Computed properties of Sc2CS (I-42d)

This crystal was built from Al2CS (I-42d) by replacing Al by Sc.

Our DFT code relaxed the cell in r2SCAN, with our DFT code's soft PAW datasets, plane waves to 500 eV, Gaussian smearing of 0.02 eV. That geometry also served for the hybrid HSE06 (VASP). A copy was also relaxed with PBEsol (our DFT code).

Computing times, on virtual CPUs of a shared AMD EPYC server
Method | k-points | One run
r2SCAN (our DFT code) | 8×8×8 | 73 s on 1 CPU
PBEsol (our DFT code) | 8×8×8 | 39 s on 1 CPU
OFR2 (VASP) | 8×8×8 | not given
DD-r2SCANH (our DFT code) | 4×4×4 | 55 s on 2 CPUs
HSE06 (VASP) | 4×4×4 | not given
RPA@r2SCAN (VASP) | n/a | not given
One run is the wall time to compute the 8-atom cell from scratch, at fixed geometry with those k-points, plus any analysis of its bands, orbitals and charges, which differs between methods. One run of DD-r2SCANH (our DFT code) leaves out the run for its permittivity. The RPA's time for a cell covers about twenty starts of its program, on the primitive cell and several k-meshes, which count as one run.

The cell's proportions changed by 63% as it relaxed. A machine-learned potential finds that this structure, once disturbed, distorts and gains at least 245 meV per atom. The formation energy's elemental references include diamond-cubic C and the S8 molecule.

The crystal is tetragonal (I-42d). Its primitive cell in extended XYZ format, in Å:
8
Lattice="-3.0516 3.0516 3.7954 3.0516 -3.0516 3.7954 3.0516 3.0516 -3.7954" pbc="T T T"
C 0 3.052 1.898
C 0 0 0
Sc 1.526 1.884 2.847
Sc 1.884 -1.526 4.744
Sc 1.526 1.168 -0.949
Sc 1.168 4.577 0.949
S 3.052 0 1.898
S 0 0 3.795

Property | r2SCAN | HSE06 | PBEsol
Band gap (eV) | 1.41 | 1.92 | 0.98
Formation energy (eV/atom) | −1.229 | n/a | −1.020
Volume per atom (Å³) | 17.67 | n/a | 16.81
Mean static permittivity | 30.2 | n/a | n/a
Harmonic-mean electron mass (m_e) | 0.579 | n/a | 0.416

In r2SCAN the gap is indirect; the valence edge is mainly C p and S p; the conduction edge is mainly Sc d. WC in the program GPAW has no result, as it didn't converge within the allowed steps. rSCAN in the program GPAW has no result, as it didn't converge within the allowed steps.

At 0 K, r2SCAN finds no imaginary vibration at the zone centre, though PBEsol finds it unstable against strain. The RPA's numerical error is about 5 meV per atom in a crystal with a clear gap and 15 in one without, or at times three times that, so it doesn't resolve smaller differences. In RPA@r2SCAN (VASP), at the r2SCAN geometry, this crystal's formation energy from the elements is −1.161 eV/atom.